Relaxed structures: MnFe2Al

In MnFe2Al, every Fe atom was replaced by Co, Ru or Pd. Each began in the structure of MnFe2Al, and the atoms and the lattice relaxed within its symmetry.

MnRu2Al (I4/mmm), spin-polarized, relaxed in PBEsol (VASP):
{"group": "I4/mmm", "cell": {"a": 4.175, "c": 5.896}, "sites": [["Al", "2a", 0, 0, 0], ["Mn", "2b", 0, 0, 0.5], ["Ru", "4d", 0, 0.5, 0.25]]}

MnPd2Al (I4/mmm), spin-polarized, not the ground state, relaxed in PBEsol (VASP):
{"group": "I4/mmm", "cell": {"a": 4.324, "c": 6.056}, "sites": [["Al", "2a", 0, 0, 0], ["Mn", "2b", 0, 0, 0.5], ["Pd", "4d", 0, 0.5, 0.25]]}

MnRu2Al (I4/mmm), held on the lattice of MnFe2Al, spin-polarized, relaxed in PBEsol (VASP):
{"group": "I4/mmm", "cell": {"a": 3.959, "c": 5.59}, "sites": [["Al", "2a", 0, 0, 0], ["Mn", "2b", 0, 0, 0.5], ["Ru", "4d", 0, 0.5, 0.25]]}
